Crystal record: In6P2AsSb3 (P3m1)

In6P2AsSb3 was derived from Ga6P2AsSb3 (P3m1; itself made from GaP by substitution) by replacing Ga by In.

Method
Our DFT code relaxed the cell in r2SCAN, with our DFT code's soft PAW datasets, plane waves to 500 eV, Gaussian smearing of 0.02 eV. That geometry also served for the hybrid r2SCAN0 (VASP).

Computing times, on virtual CPUs of a shared AMD EPYC server
Method | k-points | One run
r2SCAN (our DFT code) | 6×6×1 | 56 s on 1 CPU
r2SCAN+rVV10 (our DFT code) | 6×6×1 | 28 s on 1 CPU
TASK (VASP) | 6×6×1 | not given
r2SCAN0 (VASP) | 4×4×1 | not given
One run is the wall time to compute the 12-atom cell from scratch, at fixed geometry with those k-points, plus any analysis of its bands, orbitals and charges, which differs between methods.

Spin-orbit coupling is left out of the properties listed below, though the crystal holds Sb. The formation energy's elemental references include orthorhombic P. For the thermal conductivity, force constants were fitted to randomly displaced supercells, with k-meshes of their own, for the phonons' Boltzmann equation with three-phonon, four-phonon and isotope scattering. The crystal is perfect, ordered and at its 0 K volume, and conduction and scattering by electrons are left out. With r2SCAN or PBEsol, half of about 90 measured crystals came within a fifth and nine in ten within a factor of 2, not counting the softest and most anharmonic, for which no value is given. Where a gap was too narrow for Born charges, long-range dipole forces are left out, which in tests changed a value by up to about 10%. A random alloy can conduct several times less than an ordered one, and tens of times less if its masses differ widely. A learned potential lacks long-range dipole forces, and is typically 10 to 25% from DFT. r2SCAN0 is a global hybrid on r2SCAN. r2SCAN0 typically makes a semiconductor's gap 0.7 eV too wide.

Structure
The crystal is trigonal (P3m1). Its primitive cell in fractional coordinates:
a, b, c = 4.431, 4.431, 21.758 Å; α, β, γ = 90°, 90°, 120°
P 0 0 0.6281
P 0.3333 0.6667 0.78
In 0 0 0.9931
In 0.3333 0.6667 0.1722
In 0.6667 0.3333 0.351
In 0 0 0.5101
In 0.3333 0.6667 0.6619
In 0.6667 0.3333 0.8135
As 0.6667 0.3333 0.4721
Sb 0 0 0.1227
Sb 0.3333 0.6667 0.3015
Sb 0.6667 0.3333 0.944

Stability
At 0 K, r2SCAN finds no imaginary vibration at the zone centre.

Properties
Property | r2SCAN | r2SCAN0
Band gap (eV) | 0.00 | 0.37
Formation energy (eV/atom) | −0.260 | n/a
Volume per atom (Å³) | 30.83 | n/a
Mean lattice thermal conductivity at 300 K (W/(m K)) | 9.1 | n/a

It has no band gap in r2SCAN. The machine-learned potential PET-OMat-S disagrees on the mean lattice thermal conductivity at 300 K, giving 5.3 W/(m K). PBEsol in our DFT code disagrees on the formation energy, giving −0.092 eV/atom. The hybrid HSE06 in our DFT code has no result, as its electronic state failed the program's own checks.